Relaxed structures: HgZnS2

Superlattices of HgZnS2 and HgCdS2 were built with (100) interfaces. Each has n planes of Zn and then n of Cd, and n was varied. Indices refer to the conventional cell of the ordered crystal (Cm). Each stands free: its atoms and lattice relaxed, so the two kinds of layer share one in-plane lattice. The two pure crystals are given unstrained, in the same structure.

HgZnS2 (Cm), relaxed in HSE06 (VASP):
{"group": "Cm", "cell": {"a": 13.274, "b": 3.987, "c": 6.983, "beta": 99.58}, "sites": [["Hg", "2a", 0.2425, 0, 0.7297], ["Hg", "2a", 0.4994, 0.5, 0.9992], ["S", "2a", 0.1713, 0.5, 0.522], ["S", "2a", 0.1952, 0, 0.0695], ["S", "2a", 0.4284, 0.5, 0.3169], ["S", "2a", 0.4376, 0, 0.7833], ["Zn", "2a", 0.2482, 0.5, 0.2412], ["Zn", "2a", 0.4917, 0, 0.4807]]}

HgZnS2 (Cm), relaxed in PBEsol (VASP):
{"group": "Cm", "cell": {"a": 13.14, "b": 3.942, "c": 6.923, "beta": 99.46}, "sites": [["Hg", "2a", 0, 0, 0.0011], ["Hg", "2a", 0.2426, 0, 0.7291], ["S", "2a", 0.1702, 0.5, 0.5194], ["S", "2a", 0.1963, 0, 0.0706], ["S", "2a", 0.4278, 0.5, 0.3186], ["S", "2a", 0.438, 0, 0.7824], ["Zn", "2a", 0.2482, 0.5, 0.2412], ["Zn", "2a", 0.4913, 0, 0.4802]]}

Hg2ZnCdS4 (Cm), 1 + 1 superlattice, relaxed in HSE06 (VASP):
{"group": "Cm", "cell": {"a": 13.602, "b": 4.082, "c": 7.096, "beta": 99.78}, "sites": [["Cd", "2a", 0.4926, 0, 0.4791], ["Hg", "2a", 0.0012, 0, 0.9958], ["Hg", "2a", 0.2449, 0, 0.7371], ["S", "2a", 0.1827, 0.5, 0.529], ["S", "2a", 0.1916, 0, 0.0696], ["S", "2a", 0.4203, 0.5, 0.2954], ["S", "2a", 0.4358, 0, 0.7998], ["Zn", "2a", 0.2451, 0.5, 0.2368]]}

Hg2ZnCdS4 (Cm), 1 + 1 superlattice, relaxed in PBEsol (VASP):
{"group": "Cm", "cell": {"a": 13.486, "b": 4.041, "c": 7.032, "beta": 99.72}, "sites": [["Cd", "2a", 0.0075, 0.5, 0.5212], ["Hg", "2a", 0.255, 0.5, 0.2633], ["Hg", "2a", 0.4977, 0.5, 0.0024], ["S", "2a", 0.064, 0.5, 0.2002], ["S", "2a", 0.0808, 0, 0.7044], ["S", "2a", 0.3074, 0.5, 0.9291], ["S", "2a", 0.3179, 0, 0.4732], ["Zn", "2a", 0.2553, 0, 0.7636]]}

Hg2ZnCdS4 (Cm), 1 + 1 superlattice, relaxed in r2SCAN (VASP):
{"group": "Cm", "cell": {"a": 13.596, "b": 4.067, "c": 7.09, "beta": 99.69}, "sites": [["Cd", "2a", 0.0076, 0.5, 0.5218], ["Hg", "2a", 0.2551, 0.5, 0.2626], ["Hg", "2a", 0.4974, 0.5, 0.0024], ["S", "2a", 0.064, 0.5, 0.2007], ["S", "2a", 0.0813, 0, 0.7049], ["S", "2a", 0.3072, 0.5, 0.9281], ["S", "2a", 0.318, 0, 0.4741], ["Zn", "2a", 0.255, 0, 0.7628]]}

Hg2ZnCdS4 (Pm), 2 + 2 superlattice, relaxed in HSE06 (VASP):
{"group": "Pm", "cell": {"a": 7.1, "b": 4.081, "c": 13.598, "beta": 99.64}, "sites": [["Cd", "1a", 0.2402, 0, 0.7529], ["Cd", "1a", 0.4825, 0, 0.489], ["Hg", "1a", 0.7331, 0, 0.2384], ["Hg", "1a", 0.9925, 0, 0.0005], ["Hg", "1b", 0.7325, 0.5, 0.7501], ["Hg", "1b", 0.9935, 0.5, 0.4953], ["S", "1a", 0.07, 0, 0.1915], ["S", "1a", 0.32, 0, 0.9425], ["S", "1a", 0.5433, 0, 0.6784], ["S", "1a", 0.7994, 0, 0.4291], ["S", "1b", 0.0505, 0.5, 0.686], ["S", "1b", 0.2976, 0.5, 0.4179], ["S", "1b", 0.5269, 0.5, 0.1748], ["S", "1b", 0.7822, 0.5, 0.941], ["Zn", "1b", 0.2374, 0.5, 0.2421], ["Zn", "1b", 0.4837, 0.5, 0.9991]]}

Hg2ZnCdS4 (Pm), 2 + 2 superlattice, relaxed in PBEsol (VASP):
{"group": "Pm", "cell": {"a": 7.035, "b": 4.04, "c": 13.478, "beta": 99.57}, "sites": [["Cd", "1a", 0.2408, 0, 0.7534], ["Cd", "1a", 0.4825, 0, 0.4881], ["Hg", "1a", 0.7326, 0, 0.2382], ["Hg", "1a", 0.9937, 0, 0.0008], ["Hg", "1b", 0.7308, 0.5, 0.7511], ["Hg", "1b", 0.9956, 0.5, 0.4966], ["S", "1a", 0.0714, 0, 0.1922], ["S", "1a", 0.3221, 0, 0.9428], ["S", "1a", 0.5418, 0, 0.6771], ["S", "1a", 0.8002, 0, 0.4289], ["S", "1b", 0.0502, 0.5, 0.687], ["S", "1b", 0.2978, 0.5, 0.4165], ["S", "1b", 0.5248, 0.5, 0.1739], ["S", "1b", 0.7808, 0.5, 0.9417], ["Zn", "1b", 0.237, 0.5, 0.2415], ["Zn", "1b", 0.4832, 0.5, 0.999]]}

Hg2ZnCdS4 (Pm), 2 + 2 superlattice, relaxed in r2SCAN (VASP):
{"group": "Pm", "cell": {"a": 7.096, "b": 4.066, "c": 13.583, "beta": 99.51}, "sites": [["Cd", "1a", 0.2404, 0, 0.7537], ["Cd", "1a", 0.4823, 0, 0.4875], ["Hg", "1a", 0.7342, 0, 0.2382], ["Hg", "1a", 0.9941, 0, 0.0002], ["Hg", "1b", 0.7295, 0.5, 0.7514], ["Hg", "1b", 0.9967, 0.5, 0.4968], ["S", "1a", 0.0725, 0, 0.1918], ["S", "1a", 0.323, 0, 0.9431], ["S", "1a", 0.5405, 0, 0.6767], ["S", "1a", 0.8003, 0, 0.429], ["S", "1b", 0.0494, 0.5, 0.6874], ["S", "1b", 0.2976, 0.5, 0.4156], ["S", "1b", 0.5245, 0.5, 0.174], ["S", "1b", 0.7794, 0.5, 0.9421], ["Zn", "1b", 0.2374, 0.5, 0.241], ["Zn", "1b", 0.4833, 0.5, 0.0001]]}

HgCdS2 (Cm), relaxed in HSE06 (VASP):
{"group": "Cm", "cell": {"a": 13.869, "b": 4.182, "c": 7.231, "beta": 100.05}, "sites": [["Cd", "2a", 0.0045, 0.5, 0.5137], ["Cd", "2a", 0.2541, 0, 0.7644], ["Hg", "2a", 0.0044, 0, 0.012], ["Hg", "2a", 0.2548, 0.5, 0.2643], ["S", "2a", 0.0667, 0.5, 0.2015], ["S", "2a", 0.0673, 0, 0.6986], ["S", "2a", 0.3162, 0.5, 0.9495], ["S", "2a", 0.3177, 0, 0.4533]]}
